Relaxed structures: CoNiSi4

One point defect at a time was put into CoNiSi4: Co-on-Ni antisite; C interstitial. The perfect cell has 24 atoms. Its lattice was held, and the atoms relaxed.

A neutral C interstitial in CoNiSi4 (P4/mmm), 24-atom cell, relaxed in PBEsol (VASP):
{"group": "Imm2", "cell": {"a": 7.551, "b": 10.648, "c": 7.551}, "sites": [["C", "2a", 0, 0, 0.8347], ["Co", "4d", 0, 0.2499, 0.4999], ["Co", "4d", 0, 0.2648, 0.0027], ["Ni", "4c", 0.2435, 0, 0.2459], ["Ni", "4c", 0.2478, 0.5, 0.2593], ["Si", "4d", 0, 0.1315, 0.2457], ["Si", "4d", 0, 0.155, 0.7534], ["Si", "4d", 0, 0.377, 0.256], ["Si", "4d", 0, 0.3825, 0.7476], ["Si", "8e", 0.246, 0.1328, 0.0049], ["Si", "8e", 0.246, 0.1219, 0.5009]]}
